Relaxed structures: CoSn8

Films of CoSn8 with (10-10) faces were cut to different thicknesses. Each has the bulk's composition, and bare surfaces. The in-plane lattice was held at the bulk's, and all atoms relaxed.

The (10-10) surface of CoSn8 (P-62m), 6.9 Å film, relaxed in r2SCAN:
9
Lattice="8.0614 0 0 0 4.0325 0 0 0 17.8794" pbc="T T F"
Sn 5.41 0 6.511
Sn 3.194 2.016 7.151
Sn 8.04 2.016 7.167
Sn 1.418 0 8.94
Co 3.984 0 8.94
Sn 5.647 2.016 8.94
Sn 3.194 2.016 10.729
Sn 8.04 2.016 10.712
Sn 5.41 0 11.368

The (10-10) surface of CoSn8 (P-62m), 6.9 Å film, relaxed in PBEsol:
9
Lattice="7.9959 0 0 0 3.9625 0 0 0 17.8794" pbc="T T F"
Sn 5.385 0 6.527
Sn 7.972 1.981 6.99
Sn 3.139 1.981 7.208
Sn 1.34 0 8.94
Co 3.956 0 8.94
Sn 5.69 1.981 8.94
Sn 3.139 1.981 10.671
Sn 7.972 1.981 10.89
Sn 5.385 0 11.352

The (10-10) surface of CoSn8 (P-62m), 13.9 Å film, relaxed in r2SCAN:
18
Lattice="8.0614 0 0 0 4.0325 0 0 0 24.819" pbc="T T F"
Sn 5.315 0 6.546
Sn 8.013 2.016 6.901
Sn 3.14 2.016 7.273
Sn 1.278 0 8.948
Sn 5.812 2.016 8.932
Co 4.004 0 9.036
Sn 3.135 2.016 10.568
Sn 5.506 0 11.327
Sn 0.074 2.016 11.254
Sn 1.475 0 13.492
Sn 4.105 2.016 13.564
Sn 7.166 2.016 14.251
Co 8.035 0 15.783
Sn 5.308 0 15.871
Sn 1.781 2.016 15.887
Sn 7.171 2.016 17.546
Sn 3.982 2.016 17.918
Sn 1.284 0 18.273

The (10-10) surface of CoSn8 (P-62m), 13.9 Å film, relaxed in PBEsol:
18
Lattice="7.9959 0 0 0 3.9625 0 0 0 24.819" pbc="T T F"
Sn 5.314 0 6.583
Sn 7.952 1.981 6.846
Sn 3.105 1.981 7.31
Sn 1.224 0 8.959
Sn 5.805 1.981 8.968
Co 3.986 0 9.059
Sn 3.088 1.981 10.582
Sn 0.048 1.981 11.258
Sn 5.46 0 11.391
Sn 1.462 0 13.428
Sn 4.046 1.981 13.561
Sn 7.086 1.981 14.237
Co 7.984 0 15.76
Sn 5.222 0 15.86
Sn 1.807 1.981 15.851
Sn 7.103 1.981 17.509
Sn 3.954 1.981 17.973
Sn 1.316 0 18.236

The (10-10) surface of CoSn8 (P-62m), 20.8 Å film, relaxed in r2SCAN:
27
Lattice="8.0614 0 0 0 4.0325 0 0 0 31.7585" pbc="T T F"
Sn 5.256 0 6.515
Sn 7.96 2.016 6.844
Sn 3.083 2.016 7.248
Sn 1.219 0 8.915
Sn 5.762 2.016 8.89
Co 3.958 0 8.998
Sn 3.08 2.016 10.538
Sn 0.009 2.016 11.243
Sn 5.468 0 11.288
Sn 1.487 0 13.458
Sn 4.152 2.016 13.561
Sn 7.259 2.016 14.29
Co 0.084 0 15.879
Sn 5.367 0 15.879
Sn 1.957 2.016 15.879
Sn 7.259 2.016 17.469
Sn 4.152 2.016 18.198
Sn 1.487 0 18.3
Sn 5.468 0 20.47
Sn 0.009 2.016 20.515
Sn 3.08 2.016 21.221
Sn 1.219 0 22.843
Co 3.958 0 22.76
Sn 5.762 2.016 22.868
Sn 3.083 2.016 24.51
Sn 7.96 2.016 24.915
Sn 5.256 0 25.243

The (10-10) surface of CoSn8 (P-62m), 20.8 Å film, relaxed in PBEsol:
27
Lattice="7.9959 0 0 0 3.9625 0 0 0 31.7585" pbc="T T F"
Sn 5.255 0 6.572
Sn 7.901 1.981 6.855
Sn 3.053 1.981 7.307
Sn 1.178 0 8.97
Co 3.934 0 9.049
Sn 5.745 1.981 8.955
Sn 3.045 1.981 10.594
Sn 7.989 1.981 11.265
Sn 5.432 0 11.373
Sn 1.492 0 13.431
Sn 4.106 1.981 13.582
Sn 7.185 1.981 14.288
Co 0.084 0 15.879
Sn 5.279 0 15.879
Sn 1.948 1.981 15.879
Sn 7.185 1.981 17.471
Sn 4.106 1.981 18.177
Sn 1.492 0 18.328
Sn 5.432 0 20.385
Sn 7.989 1.981 20.494
Sn 3.045 1.981 21.164
Co 3.934 0 22.71
Sn 1.178 0 22.789
Sn 5.745 1.981 22.804
Sn 3.053 1.981 24.451
Sn 7.901 1.981 24.903
Sn 5.255 0 25.186
